Relaxed structures: La3BiO7

In La3BiO7, one La atom in 12 (7-fold site) was replaced by Ca, Ba or Lu. All runs used one cell of 44 atoms, in which the atoms and the lattice relaxed.

La3BiO7 (Cmcm), relaxed in HSE06:
{"group": "Cmcm", "cell": {"a": 7.839, "b": 11.157, "c": 7.962}, "sites": [["Bi", "4b", 0, 0.5, 0], ["La", "4a", 0, 0, 0], ["La", "8g", 0.2356, 0.2642, 0.25], ["O", "4c", 0, 0.1284, 0.75], ["O", "4c", 0, 0.135, 0.25], ["O", "4c", 0, 0.4324, 0.25], ["O", "16h", 0.1966, 0.3767, 0.5274]]}

La3BiO7 (Cmcm), relaxed in PBEsol:
{"group": "Cmcm", "cell": {"a": 7.8, "b": 11.131, "c": 7.955}, "sites": [["Bi", "4b", 0, 0.5, 0], ["La", "4a", 0, 0, 0], ["La", "8g", 0.236, 0.264, 0.25], ["O", "4c", 0, 0.1281, 0.75], ["O", "4c", 0, 0.1343, 0.25], ["O", "4c", 0, 0.4283, 0.25], ["O", "16h", 0.2007, 0.3757, 0.5272]]}

La3BiO7 (Cmcm), relaxed in r2SCAN:
{"group": "Cmcm", "cell": {"a": 7.856, "b": 11.202, "c": 7.997}, "sites": [["Bi", "4b", 0, 0.5, 0], ["La", "4a", 0, 0, 0], ["La", "8g", 0.2358, 0.2641, 0.25], ["O", "4c", 0, 0.1282, 0.75], ["O", "4c", 0, 0.1348, 0.25], ["O", "4c", 0, 0.4314, 0.25], ["O", "16h", 0.198, 0.3763, 0.5275]]}

Ca substituting for La (7-fold site) in La3BiO7 (Cmcm), 1 in 12, spin-polarized, relaxed in HSE06:
44
Lattice="-7.7596 -0.0115 0 3.8716 -5.5872 7.9523 3.888 5.5987 7.9523" pbc="T T T"
O -3.882 0.769 1.968
O -0.005 1.397 1.991
O -5.41 -1.388 3.755
O -2.328 -1.354 3.781
Bi -3.873 0 3.98
La -0.036 -0.008 3.999
O -5.402 1.386 4.177
O -2.341 1.396 4.185
O -3.796 -4.058 5.964
Ca -1.975 -2.554 5.964
La 2.039 -2.571 5.964
O 0.055 -1.46 5.964
O -3.915 -0.725 5.964
O -0.005 1.486 5.964
La 1.833 2.945 5.964
La -1.832 2.959 5.964
O -3.888 4.175 5.964
O -1.56 -4.214 7.669
O 1.574 -4.231 7.689
O -2.341 1.396 7.744
O 2.358 1.398 7.752
Bi -0.023 -5.572 7.928
Bi -3.873 0 7.949
La -0.036 -0.008 7.93
La 3.88 5.508 8.041
O -2.328 -1.354 8.147
O 2.35 -1.377 8.173
O -1.549 4.22 8.183
O 1.512 4.215 8.198
La -1.86 -2.967 9.888
La 1.83 -2.962 9.928
O -0.014 -1.526 9.937
O -0.005 1.397 9.937
O 3.874 4.073 9.944
O 3.878 0.78 9.96
La -2.042 2.625 9.952
La 2.028 2.632 9.993
O 2.323 -1.368 11.698
O 5.384 -1.372 11.683
La -0.008 -0.091 11.839
Bi 3.865 0.027 11.953
O 2.328 1.385 12.211
O 5.462 1.368 12.191
O 3.885 -0.792 13.916

Ca substituting for La (7-fold site) in La3BiO7 (Cmcm), 1 in 12, spin-polarized, relaxed in PBEsol:
44
Lattice="-7.733 -0.011 0 3.8587 -5.5568 7.9508 3.8744 5.5678 7.9508" pbc="T T T"
La -0.001 0.003 0.011
O -3.872 0.8 1.985
O -5.43 -1.392 3.747
O -2.288 -1.371 3.767
Bi -3.856 -0.015 3.986
La -0.019 -0.034 3.992
O -5.413 1.379 4.191
O -2.3 1.389 4.193
O -3.842 -4.037 5.963
Ca -2.021 -2.606 5.963
La 2.067 -2.62 5.963
O 0.037 -1.462 5.963
O -3.873 -0.796 5.963
O -0.001 1.468 5.963
La -1.826 2.94 5.963
La 1.828 2.93 5.963
O -3.876 4.152 5.963
O -1.578 -4.168 7.699
O 1.592 -4.195 7.733
O -2.3 1.389 7.733
O 2.32 1.39 7.735
Bi -0.024 -5.54 7.938
Bi -3.856 -0.015 7.941
La -0.019 -0.034 7.935
O -2.288 -1.371 8.159
O 2.303 -1.381 8.179
O -1.575 4.189 8.163
O 1.534 4.177 8.18
O 3.858 -4.147 9.947
La -1.845 -2.941 9.915
La 1.823 -2.939 9.948
O -0.01 -1.498 9.948
O 3.861 0.811 9.941
O -0.001 1.41 9.93
La -2.036 2.618 9.929
O 3.864 4.069 9.929
La 2.029 2.627 9.962
O 2.283 -1.368 11.714
O 5.393 -1.38 11.697
La -0.001 0.003 11.915
Bi 3.85 0.028 11.939
O 5.466 1.372 12.144
O 2.297 1.4 12.178
O 3.873 -0.803 13.914

Ca substituting for La (7-fold site) in La3BiO7 (Cmcm), 1 in 12, spin-polarized, relaxed in r2SCAN:
44
Lattice="-7.7786 -0.0198 0 3.8751 -5.5951 7.9869 3.9034 5.6149 7.9869" pbc="T T T"
O -3.897 0.773 1.98
O 0 1.406 2.005
O -5.431 -1.406 3.766
O -2.314 -1.369 3.806
Bi -3.879 -0.012 4
La -0.018 -0.015 4.005
O -5.426 1.382 4.199
O -2.341 1.4 4.205
O -3.83 -4.033 5.99
Ca -2.003 -2.575 5.99
La 2.066 -2.615 5.99
O 0.066 -1.486 5.99
O -3.912 -0.756 5.99
O -0.002 1.479 5.99
La -1.835 2.96 5.99
La 1.842 2.951 5.99
O -1.585 -4.214 7.703
O 1.576 -4.238 7.741
O -2.341 1.4 7.775
O 2.353 1.402 7.781
Bi -0.034 -5.586 7.965
Bi -3.879 -0.012 7.98
La -0.018 -0.015 7.975
La 3.894 5.559 8.052
O -2.314 -1.369 8.175
O 2.347 -1.386 8.214
O -1.56 4.224 8.211
O 1.525 4.214 8.229
La -1.867 -2.966 9.938
La 1.827 -2.964 9.981
O -0.016 -1.515 9.989
O 3.882 0.793 10
O 0 1.406 9.975
La -2.048 2.631 9.986
La 2.037 2.648 10.029
O 3.887 4.099 9.978
O 5.4 -1.381 11.739
O 2.315 -1.372 11.757
La -0.009 -0.056 11.915
Bi 3.869 0.029 12.002
O 5.48 1.377 12.227
O 2.319 1.4 12.265
O -0.021 -1.399 13.977
O 3.893 -0.794 13.977

Ba substituting for La (7-fold site) in La3BiO7 (Cmcm), 1 in 12, spin-polarized, relaxed in HSE06:
44
Lattice="-7.8203 0.0287 0 3.931 -5.6568 7.9957 3.8894 5.6282 7.9957" pbc="T T T"
O -3.888 0.807 1.985
O -0.01 1.4 1.989
O -2.37 -1.298 3.67
O -5.423 -1.356 3.785
La -0.034 0.047 4.012
Bi -3.903 0.054 3.983
O -5.447 1.449 4.187
O -2.347 1.422 4.203
Ba -2.022 -2.65 5.997
La 2.038 -2.525 5.997
O 0.097 -1.322 5.997
O -3.958 -0.628 5.997
O 0.01 1.549 5.997
La -1.842 2.97 5.997
La 1.847 2.998 5.997
O -3.892 4.186 5.997
O 1.444 -4.181 7.689
O -2.347 1.422 7.791
O 2.374 1.42 7.806
O -1.649 -4.399 7.88
La -0.034 0.047 7.982
Bi 3.918 0.025 8.011
Bi -0.029 5.634 7.997
La -3.812 5.502 8.119
O 2.397 -1.385 8.209
O 1.544 4.281 8.214
O -2.37 -1.298 8.324
O -1.519 4.186 8.256
La 1.875 -3.023 9.935
La -1.847 -2.975 9.981
O 0.034 -1.563 9.976
O 3.932 0.779 10.009
O -0.01 1.4 10.005
La 2.042 2.653 10.008
O 3.923 4.065 10.014
La -2.056 2.634 10.054
O 2.412 -1.471 11.733
O 5.475 -1.376 11.775
La 0.119 -0.155 11.87
Bi 3.902 -0.023 11.992
O 2.241 1.23 12.109
O 5.333 1.447 12.3
O 3.873 -0.79 13.993
O -0.104 1.381 13.993

Ba substituting for La (7-fold site) in La3BiO7 (Cmcm), 1 in 12, spin-polarized, relaxed in PBEsol:
44
Lattice="-7.7784 -0.0031 0 3.887 -5.6099 7.9921 3.8914 5.6131 7.9921" pbc="T T T"
Bi -3.905 -0.011 0.015
O -3.87 0.827 2.001
O -2.316 -1.313 3.658
O -5.429 -1.393 3.768
Bi -3.882 0.022 3.989
La 0.004 0.011 3.988
O -5.469 1.406 4.196
O -2.316 1.412 4.216
Ba -1.997 -2.661 5.994
La 2.092 -2.606 5.994
O 0.144 -1.329 5.994
O -3.942 -0.712 5.994
O 0.009 1.528 5.994
La -1.828 2.952 5.994
La 1.839 2.975 5.994
O -3.871 4.133 5.994
O 1.49 -4.176 7.744
O -2.316 1.412 7.772
O 2.309 1.409 7.792
O -1.673 -4.344 7.901
Bi -3.882 0.022 7.999
La 0.004 0.011 8.001
La -3.853 5.569 8.017
O 2.35 -1.39 8.221
O -1.529 4.153 8.224
O 1.58 4.238 8.195
O -2.316 -1.313 8.33
O 3.881 -4.19 9.985
La -1.851 -2.963 9.993
La 1.84 -2.979 9.974
O 0.014 -1.523 9.984
O 3.908 0.83 9.987
O -0.006 1.42 9.995
La -2.047 2.631 10.007
La 2.041 2.65 9.987
O 3.906 4.09 9.996
O 2.358 -1.457 11.757
O 5.467 -1.372 11.785
La 0.034 -0.04 11.963
Bi 3.874 -0.008 11.974
O 2.218 1.269 12.079
O 5.381 1.437 12.236
O 3.859 -0.784 13.986
O -0.079 1.375 13.986

Ba substituting for La (7-fold site) in La3BiO7 (Cmcm), 1 in 12, spin-polarized, relaxed in r2SCAN:
44
Lattice="-7.829 0.02 0 3.929 -5.6717 8.0313 3.9 5.6517 8.0313" pbc="T T T"
O -3.89 0.818 1.994
O -0.011 1.41 1.999
O -2.367 -1.31 3.681
O -5.449 -1.37 3.801
Bi -3.909 0.048 4.001
La -0.02 0.039 4.018
O -5.474 1.444 4.205
O -2.35 1.433 4.225
Ba -2.027 -2.664 6.023
La 2.062 -2.556 6.023
O 0.099 -1.34 6.023
O -3.967 -0.648 6.023
O 0.007 1.546 6.023
La -1.846 2.981 6.023
La 1.847 3 6.023
O -3.903 4.205 6.023
O 1.494 -4.219 7.734
O -2.35 1.433 7.822
O 2.355 1.424 7.842
O -1.652 -4.402 7.915
La -0.02 0.039 8.029
Bi 3.92 0.028 8.046
Bi -0.021 5.649 8.035
La -3.853 5.55 8.131
O 2.38 -1.39 8.245
O 1.564 4.284 8.249
O -1.522 4.193 8.285
O -2.367 -1.31 8.366
La -1.853 -2.987 10.027
La 1.872 -3.019 9.995
O 0.027 -1.555 10.023
O -0.011 1.41 10.048
O 3.939 0.798 10.053
La -2.057 2.653 10.084
La 2.047 2.665 10.051
O 3.927 4.096 10.055
O 2.407 -1.479 11.794
O 5.493 -1.388 11.829
La 0.076 -0.122 11.947
Bi 3.908 -0.023 12.043
O 2.248 1.249 12.163
O 5.394 1.432 12.344
O 3.885 -0.795 14.055
O -0.088 1.395 14.055

Lu substituting for La (7-fold site) in La3BiO7 (Cmcm), 1 in 12, relaxed in HSE06:
44
Lattice="-7.8114 -0.0096 0 3.8988 -5.5334 7.9283 3.9126 5.543 7.9283" pbc="T T T"
O -3.913 0.737 1.976
O -5.466 -1.37 3.752
O -2.369 -1.433 3.829
Bi -3.896 -0.031 3.977
La -0.07 -0.045 3.983
O -2.336 1.337 4.172
O -5.388 1.371 4.203
O -3.83 -3.939 5.946
Lu -2.077 -2.622 5.946
La 2.064 -2.609 5.946
O -0.126 -1.51 5.946
O -3.857 -0.81 5.946
O -0.006 1.469 5.946
La -1.844 2.928 5.946
La 1.842 2.922 5.946
O -3.91 4.142 5.946
O -1.471 -4.073 7.607
O 1.598 -4.196 7.714
O -2.336 1.337 7.72
O 2.423 1.381 7.689
La -3.915 -5.513 7.922
Bi -0.008 -5.51 7.906
Bi -3.896 -0.031 7.916
La -0.07 -0.045 7.91
O -2.369 -1.433 8.063
O 2.345 -1.36 8.14
O -1.58 4.232 8.133
O 1.5 4.155 8.162
O 3.897 -4.108 9.92
La -1.848 -2.942 9.904
La 1.836 -2.91 9.92
O -0.024 -1.49 9.916
O 3.898 0.747 9.917
O -0.002 1.426 9.901
La -2.062 2.624 9.901
La 2.064 2.601 9.917
O 3.889 4.053 9.905
O 5.399 -1.379 11.658
O 2.319 -1.302 11.688
La -0.002 0.031 11.899
Bi 3.904 0.033 11.915
O 5.51 1.347 12.107
O 2.441 1.47 12.213
O 3.916 -0.767 13.874

Lu substituting for La (7-fold site) in La3BiO7 (Cmcm), 1 in 12, relaxed in PBEsol:
44
Lattice="-7.773 -0.0067 0 3.8817 -5.5202 7.9207 3.8913 5.5269 7.9207" pbc="T T T"
O -3.897 0.78 1.976
O -5.476 -1.375 3.753
O -2.327 -1.446 3.834
Bi -3.878 -0.033 3.973
La -0.049 -0.044 3.98
O -2.303 1.348 4.169
O -5.404 1.37 4.198
O -3.811 -3.936 5.941
Lu -2.076 -2.598 5.941
La 2.048 -2.61 5.941
O -0.124 -1.506 5.941
O -3.818 -0.867 5.941
O -0.006 1.457 5.941
La -1.84 2.917 5.941
La 1.836 2.915 5.941
O -3.891 4.136 5.941
O -1.494 -4.045 7.595
O 1.623 -4.173 7.711
O -2.303 1.348 7.712
O 2.369 1.377 7.683
La -3.89 -5.494 7.913
Bi -0.008 -5.491 7.896
Bi -3.878 -0.033 7.909
La -0.049 -0.044 7.901
O -2.327 -1.446 8.048
O 2.297 -1.368 8.128
O -1.603 4.21 8.125
O 1.526 4.138 8.152
O 3.88 -4.102 9.912
La -1.84 -2.928 9.894
La 1.831 -2.904 9.913
O -0.021 -1.478 9.905
O 3.876 0.786 9.905
O -0.002 1.419 9.89
La -2.051 2.617 9.889
La 2.051 2.599 9.908
O 3.87 4.049 9.897
O 5.407 -1.382 11.65
O 2.278 -1.31 11.676
La 0.001 0.033 11.888
Bi 3.883 0.036 11.906
O 5.514 1.354 12.09
O 2.397 1.482 12.207
O 3.896 -0.811 13.861

Lu substituting for La (7-fold site) in La3BiO7 (Cmcm), 1 in 12, relaxed in r2SCAN:
44
Lattice="-7.8272 -0.0089 0 3.9073 -5.5523 7.9607 3.92 5.5612 7.9607" pbc="T T T"
O -3.923 0.75 1.985
O -5.493 -1.378 3.768
O -2.364 -1.453 3.855
Bi -3.904 -0.036 3.994
La -0.057 -0.046 4.001
O -2.334 1.345 4.191
O -5.414 1.373 4.223
O -3.833 -3.946 5.971
Lu -2.088 -2.619 5.971
La 2.062 -2.622 5.971
O -0.134 -1.518 5.971
O -3.853 -0.837 5.971
O -0.005 1.471 5.971
La -1.85 2.936 5.971
La 1.848 2.934 5.971
O -3.917 4.162 5.971
O -1.483 -4.074 7.627
O 1.615 -4.206 7.747
O -2.334 1.345 7.75
O 2.413 1.382 7.718
Bi -0.009 -5.524 7.936
Bi -3.904 -0.036 7.947
La -0.057 -0.046 7.94
La -3.918 -5.525 7.953
O -2.364 -1.453 8.086
O 2.334 -1.369 8.173
O -1.597 4.246 8.166
O 1.511 4.165 8.197
La -1.852 -2.949 9.943
O -0.001 1.429 9.939
La -2.065 2.632 9.938
O 3.897 4.07 9.945
O 3.907 -4.123 9.963
La 1.842 -2.92 9.964
O -0.023 -1.491 9.957
O 3.905 0.759 9.956
La 2.068 2.612 9.959
O 5.419 -1.387 11.705
O 2.31 -1.307 11.736
La 0.002 0.036 11.949
Bi 3.911 0.037 11.966
O 5.535 1.355 12.155
O 2.437 1.487 12.274
O 3.924 -0.782 13.931
